Relaxed structures from a DFT study of interstitial Ni in Ge (Fd-3m); neutral

They can include metastable forms, forms that only their symmetry keeps from distorting, and reference structures, such as a clean host or a free molecule. Many lattices were held, and may come from another functional.

A supercell with the defect (64 Ge and 1 Ni atoms), relaxed in r2SCAN:
65
Lattice="0 0 11.3609 0 -11.3609 0 11.3609 0 0" pbc="T T T"
Ge 0.761 -10.643 0.702
Ge 6.367 -10.646 0.703
Ge 3.535 -7.806 0.698
Ge 9.226 -7.788 0.705
Ge 0.712 -4.984 0.716
Ge 6.384 -4.959 0.7
Ge 9.221 -2.183 0.699
Ge 3.565 -2.133 0.718
Ni 9.936 -11.357 1.417
Ge 4.949 -9.223 2.117
Ge 10.654 -9.171 2.136
Ge 2.13 -6.397 2.135
Ge 7.802 -6.372 2.119
Ge 4.978 -3.55 2.137
Ge 10.649 -3.567 2.129
Ge 2.147 -0.71 2.131
Ge 7.752 -0.712 2.133
Ge 6.368 -7.791 3.522
Ge 3.542 -4.962 3.548
Ge 0.692 -2.115 3.533
Ge 3.564 -10.659 3.551
Ge 9.222 -10.641 3.602
Ge 0.737 -7.823 3.576
Ge 9.238 -4.984 3.551
Ge 6.405 -2.155 3.575
Ge 2.147 -9.251 4.987
Ge 7.777 -9.2 4.952
Ge 4.961 -6.381 4.968
Ge 10.655 -6.397 4.972
Ge 7.833 -3.564 4.987
Ge 2.114 -3.536 4.957
Ge 4.977 -0.715 4.971
Ge 10.65 -0.708 4.989
Ge 0.713 -10.658 6.403
Ge 6.384 -10.642 6.378
Ge 3.555 -7.808 6.394
Ge 9.219 -7.805 6.376
Ge 0.708 -4.963 6.382
Ge 6.389 -4.974 6.392
Ge 3.541 -2.13 6.38
Ge 9.24 -2.132 6.404
Ge 4.973 -9.227 7.816
Ge 10.636 -9.223 7.791
Ge 2.126 -6.382 7.803
Ge 7.806 -6.393 7.814
Ge 10.656 -3.55 7.82
Ge 4.96 -3.547 7.802
Ge 2.13 -0.714 7.818
Ge 7.802 -0.698 7.793
Ge 3.537 -10.641 9.224
Ge 9.225 -10.646 9.206
Ge 0.681 -7.791 9.209
Ge 6.4 -7.82 9.239
Ge 3.554 -4.974 9.228
Ge 9.22 -4.958 9.224
Ge 0.736 -2.155 9.244
Ge 6.369 -2.105 9.209
Ge 2.108 -9.201 10.62
Ge 4.972 -6.394 10.648
Ge 10.637 -6.371 10.644
Ge 7.778 -3.533 10.62
Ge 4.95 -0.697 10.644
Ge 10.652 -0.713 10.593
Ge 7.822 -9.241 10.663
Ge 2.146 -3.564 10.673

A supercell with the defect (216 Ge and 1 Ni atoms), relaxed in r2SCAN:
217
Lattice="0 0 17.0413 0 -17.0413 0 17.0413 0 0" pbc="T T T"
Ge 0.765 -16.332 0.704
Ge 6.391 -16.331 0.708
Ge 12.046 -16.325 0.702
Ge 3.549 -13.49 0.708
Ge 9.22 -13.482 0.703
Ge 14.904 -13.467 0.703
Ge 0.71 -10.651 0.71
Ge 6.389 -10.649 0.707
Ge 12.062 -10.641 0.703
Ge 3.555 -7.815 0.71
Ge 9.229 -7.809 0.707
Ge 14.91 -7.811 0.708
Ge 0.718 -4.987 0.715
Ge 6.395 -4.975 0.71
Ge 12.07 -4.969 0.707
Ge 14.913 -2.185 0.702
Ge 3.566 -2.138 0.716
Ge 9.23 -2.13 0.709
Ni 15.621 0.001 1.42
Ge 4.969 -14.91 2.129
Ge 10.633 -14.901 2.123
Ge 16.327 -14.854 2.137
Ge 2.13 -12.071 2.131
Ge 7.805 -12.065 2.129
Ge 13.481 -12.053 2.123
Ge 4.971 -9.231 2.131
Ge 10.645 -9.225 2.129
Ge 16.33 -9.229 2.131
Ge 2.137 -6.399 2.136
Ge 7.811 -6.391 2.131
Ge 13.49 -6.39 2.129
Ge 4.979 -3.557 2.136
Ge 10.65 -3.55 2.13
Ge 16.337 -3.573 2.136
Ge 2.153 -0.715 2.137
Ge 7.809 -0.709 2.131
Ge 13.434 -0.707 2.134
Ge 9.232 -16.332 3.548
Ge 6.391 -13.491 3.547
Ge 12.058 -13.478 3.532
Ge 3.552 -10.652 3.549
Ge 14.912 -10.651 3.549
Ge 9.227 -10.647 3.547
Ge 6.39 -7.81 3.549
Ge 12.071 -7.811 3.547
Ge 9.232 -4.972 3.549
Ge 0.702 -2.122 3.541
Ge 3.567 -16.338 3.557
Ge 14.906 -16.328 3.608
Ge 0.733 -13.499 3.57
Ge 0.714 -7.816 3.552
Ge 3.551 -4.971 3.553
Ge 14.918 -4.987 3.556
Ge 12.079 -2.154 3.568
Ge 6.396 -2.134 3.553
Ge 2.143 -14.927 4.984
Ge 7.81 -14.911 4.97
Ge 13.466 -14.886 4.966
Ge 4.97 -12.071 4.97
Ge 10.645 -12.065 4.969
Ge 16.332 -12.073 4.97
Ge 2.132 -9.232 4.974
Ge 7.808 -9.228 4.971
Ge 13.491 -9.229 4.97
Ge 4.97 -6.39 4.973
Ge 10.651 -6.39 4.97
Ge 16.335 -6.399 4.979
Ge 7.813 -3.552 4.974
Ge 13.508 -3.562 4.983
Ge 2.124 -3.543 4.966
Ge 4.979 -0.714 4.979
Ge 10.654 -0.711 4.969
Ge 16.336 -0.715 4.996
Ge 0.718 -16.338 6.406
Ge 6.395 -16.332 6.393
Ge 12.069 -16.33 6.387
Ge 3.555 -13.492 6.394
Ge 9.23 -13.491 6.387
Ge 14.91 -13.489 6.387
Ge 0.711 -10.652 6.39
Ge 6.39 -10.651 6.389
Ge 12.07 -10.65 6.387
Ge 3.552 -7.811 6.391
Ge 9.231 -7.81 6.389
Ge 14.912 -7.815 6.393
Ge 0.713 -4.97 6.389
Ge 6.391 -4.971 6.391
Ge 12.073 -4.975 6.393
Ge 3.55 -2.133 6.39
Ge 9.233 -2.131 6.389
Ge 14.918 -2.138 6.406
Ge 4.973 -14.911 7.814
Ge 10.647 -14.91 7.809
Ge 16.329 -14.91 7.81
Ge 2.129 -12.071 7.811
Ge 7.809 -12.07 7.81
Ge 13.489 -12.067 7.809
Ge 4.97 -9.23 7.811
Ge 10.65 -9.229 7.81
Ge 16.331 -9.231 7.812
Ge 2.131 -6.389 7.811
Ge 7.81 -6.39 7.811
Ge 13.491 -6.393 7.814
Ge 4.969 -3.551 7.811
Ge 16.335 -3.557 7.821
Ge 10.651 -3.549 7.811
Ge 2.137 -0.714 7.822
Ge 7.811 -0.71 7.811
Ge 13.49 -0.708 7.81
Ge 3.555 -16.332 9.234
Ge 9.228 -16.33 9.227
Ge 14.911 -16.331 9.23
Ge 0.709 -13.491 9.23
Ge 6.392 -13.49 9.231
Ge 12.067 -13.488 9.224
Ge 3.55 -10.651 9.229
Ge 9.23 -10.65 9.228
Ge 14.91 -10.648 9.227
Ge 0.71 -7.809 9.228
Ge 6.391 -7.811 9.23
Ge 12.071 -7.812 9.231
Ge 3.551 -4.971 9.231
Ge 9.231 -4.97 9.229
Ge 14.912 -4.975 9.234
Ge 0.713 -2.134 9.236
Ge 6.389 -2.13 9.227
Ge 12.071 -2.129 9.23
Ge 13.485 -14.906 10.644
Ge 10.648 -12.068 10.649
Ge 16.328 -12.065 10.646
Ge 2.129 -9.227 10.649
Ge 7.807 -3.55 10.649
Ge 10.644 -0.708 10.646
Ge 2.128 -14.911 10.651
Ge 7.81 -14.909 10.652
Ge 4.968 -12.07 10.651
Ge 7.809 -9.229 10.65
Ge 13.489 -9.23 10.652
Ge 4.969 -6.39 10.652
Ge 10.65 -6.389 10.651
Ge 16.331 -6.392 10.652
Ge 2.131 -3.552 10.655
Ge 13.491 -3.549 10.65
Ge 4.971 -0.71 10.652
Ge 16.33 -0.709 10.651
Ge 0.71 -16.332 12.07
Ge 6.387 -16.33 12.068
Ge 12.062 -16.326 12.059
Ge 3.548 -13.49 12.069
Ge 9.231 -13.489 12.069
Ge 14.905 -13.483 12.059
Ge 6.389 -10.65 12.069
Ge 12.069 -10.651 12.069
Ge 0.707 -10.646 12.065
Ge 3.55 -7.811 12.07
Ge 9.23 -7.809 12.068
Ge 14.909 -7.808 12.068
Ge 0.71 -4.972 12.071
Ge 6.39 -4.97 12.07
Ge 12.07 -4.968 12.069
Ge 3.552 -2.13 12.071
Ge 9.225 -2.128 12.065
Ge 14.912 -2.13 12.07
Ge 4.966 -14.909 13.491
Ge 10.649 -14.906 13.49
Ge 16.322 -14.902 13.474
Ge 2.126 -12.065 13.486
Ge 7.808 -12.068 13.489
Ge 13.486 -12.07 13.49
Ge 4.968 -9.23 13.491
Ge 10.648 -9.228 13.489
Ge 16.328 -9.224 13.487
Ge 2.129 -6.39 13.493
Ge 7.809 -6.389 13.491
Ge 13.489 -6.387 13.49
Ge 16.33 -3.55 13.493
Ge 4.969 -3.549 13.493
Ge 10.644 -3.547 13.486
Ge 2.13 -0.71 13.493
Ge 7.803 -0.707 13.487
Ge 13.481 -0.702 13.474
Ge 3.546 -16.329 14.911
Ge 9.22 -16.326 14.901
Ge 14.904 -16.325 14.884
Ge 0.691 -13.478 14.897
Ge 6.386 -13.488 14.906
Ge 12.075 -13.496 14.914
Ge 3.548 -10.65 14.91
Ge 9.23 -10.65 14.907
Ge 14.905 -10.641 14.901
Ge 0.709 -7.81 14.91
Ge 6.391 -7.812 14.909
Ge 12.067 -7.807 14.906
Ge 3.554 -4.974 14.911
Ge 9.229 -4.968 14.909
Ge 14.908 -4.967 14.911
Ge 0.732 -2.153 14.914
Ge 6.39 -2.129 14.91
Ge 12.056 -2.112 14.896
Ge 2.12 -14.886 16.312
Ge 7.803 -14.906 16.327
Ge 13.498 -14.918 16.339
Ge 4.967 -12.068 16.331
Ge 10.648 -12.069 16.327
Ge 16.322 -12.053 16.324
Ge 2.128 -9.229 16.333
Ge 7.81 -9.23 16.331
Ge 13.485 -9.224 16.327
Ge 4.972 -6.392 16.333
Ge 10.648 -6.388 16.33
Ge 16.328 -6.389 16.332
Ge 2.141 -3.562 16.348
Ge 7.808 -3.549 16.332
Ge 13.466 -3.541 16.311
Ge 4.968 -0.707 16.332
Ge 10.632 -0.701 16.323
Ge 16.334 -0.712 16.272

A supercell with the defect (64 Ge and 1 Ni atoms), relaxed in HSE06 with r2SCAN's correction to the forces for the k-mesh:
65
Lattice="0 0 11.3504 0 -11.3504 0 11.3504 0 0" pbc="T T T"
Ge 0.761 -10.629 0.698
Ge 6.364 -10.639 0.705
Ge 3.534 -7.799 0.698
Ge 9.22 -7.783 0.706
Ge 0.71 -4.979 0.715
Ge 6.379 -4.955 0.699
Ge 9.209 -2.18 0.695
Ge 3.56 -2.13 0.716
Ni 9.929 -11.348 1.417
Ge 4.946 -9.215 2.116
Ge 10.647 -9.164 2.136
Ge 2.128 -6.39 2.133
Ge 7.796 -6.366 2.117
Ge 10.637 -3.562 2.126
Ge 4.972 -3.547 2.134
Ge 2.142 -0.706 2.127
Ge 7.745 -0.716 2.134
Ge 3.559 -10.648 3.548
Ge 6.363 -7.783 3.519
Ge 3.538 -4.957 3.544
Ge 9.229 -4.978 3.547
Ge 0.691 -2.112 3.528
Ge 9.211 -10.63 3.597
Ge 0.736 -7.813 3.573
Ge 6.396 -2.154 3.572
Ge 7.77 -9.19 4.95
Ge 2.143 -9.241 4.983
Ge 4.955 -6.375 4.963
Ge 10.644 -6.39 4.968
Ge 7.823 -3.561 4.983
Ge 2.112 -3.531 4.951
Ge 4.971 -0.713 4.967
Ge 10.638 -0.706 4.982
Ge 0.711 -10.649 6.396
Ge 6.379 -10.632 6.372
Ge 3.551 -7.802 6.388
Ge 9.213 -7.799 6.371
Ge 0.708 -4.957 6.375
Ge 6.383 -4.971 6.387
Ge 3.538 -2.127 6.374
Ge 9.23 -2.13 6.397
Ge 4.968 -9.218 7.809
Ge 10.627 -9.216 7.786
Ge 2.124 -6.375 7.795
Ge 7.799 -6.388 7.807
Ge 4.955 -3.544 7.795
Ge 10.645 -3.547 7.812
Ge 2.128 -0.713 7.811
Ge 7.796 -0.697 7.787
Ge 3.535 -10.632 9.216
Ge 9.219 -10.638 9.2
Ge 0.683 -7.784 9.2
Ge 6.395 -7.813 9.231
Ge 3.551 -4.971 9.219
Ge 9.212 -4.955 9.215
Ge 0.736 -2.154 9.233
Ge 6.363 -2.104 9.2
Ge 2.11 -9.191 10.611
Ge 4.968 -6.388 10.639
Ge 10.628 -6.366 10.635
Ge 7.77 -3.531 10.609
Ge 4.947 -0.697 10.635
Ge 10.645 -0.714 10.586
Ge 7.815 -9.233 10.655
Ge 2.143 -3.561 10.663

A supercell with the defect (64 Ge and 1 Ni atoms), relaxed in PBEsol with r2SCAN's correction to the forces for the k-mesh:
65
Lattice="0 0 11.4023 0 -11.4023 0 11.4023 0 0" pbc="T T T"
Ge 0.76 -10.68 0.7
Ge 6.393 -10.688 0.711
Ge 3.547 -7.834 0.697
Ge 9.263 -7.82 0.712
Ge 0.716 -5.006 0.723
Ge 6.408 -4.974 0.698
Ge 9.254 -2.187 0.696
Ge 3.58 -2.141 0.724
Ni 9.971 -11.398 1.42
Ge 4.965 -9.256 2.122
Ge 10.693 -9.208 2.149
Ge 2.14 -6.423 2.147
Ge 7.831 -6.391 2.123
Ge 4.998 -3.564 2.148
Ge 10.684 -3.577 2.133
Ge 2.151 -0.709 2.134
Ge 7.783 -0.717 2.146
Ge 6.386 -7.813 3.528
Ge 0.688 -2.115 3.537
Ge 3.577 -10.699 3.561
Ge 9.254 -10.68 3.616
Ge 0.745 -7.857 3.594
Ge 3.554 -4.978 3.564
Ge 9.274 -5.003 3.562
Ge 6.433 -2.169 3.594
Ge 2.158 -9.29 5.011
Ge 7.8 -9.226 4.964
Ge 4.977 -6.403 4.989
Ge 10.695 -6.421 4.988
Ge 7.866 -3.583 5.011
Ge 2.115 -3.542 4.969
Ge 4.995 -0.717 4.988
Ge 10.687 -0.71 5.007
Ge 0.716 -10.701 6.429
Ge 6.408 -10.678 6.396
Ge 3.57 -7.839 6.421
Ge 9.252 -7.834 6.395
Ge 0.711 -4.978 6.401
Ge 6.414 -4.996 6.42
Ge 3.552 -2.137 6.399
Ge 9.276 -2.141 6.431
Ge 4.993 -9.262 7.848
Ge 10.673 -9.256 7.817
Ge 2.133 -6.402 7.828
Ge 7.836 -6.42 7.847
Ge 4.975 -3.56 7.827
Ge 7.83 -0.696 7.818
Ge 10.696 -3.564 7.852
Ge 2.139 -0.72 7.85
Ge 9.261 -10.687 9.24
Ge 0.679 -7.813 9.236
Ge 6.386 -2.106 9.235
Ge 3.548 -10.679 9.261
Ge 6.43 -7.855 9.278
Ge 3.569 -4.995 9.26
Ge 9.253 -4.975 9.261
Ge 0.746 -2.17 9.282
Ge 10.694 -0.718 10.631
Ge 7.856 -9.282 10.71
Ge 2.11 -9.227 10.654
Ge 4.993 -6.419 10.685
Ge 10.674 -6.393 10.687
Ge 2.158 -3.584 10.719
Ge 7.8 -3.538 10.653
Ge 4.967 -0.698 10.686
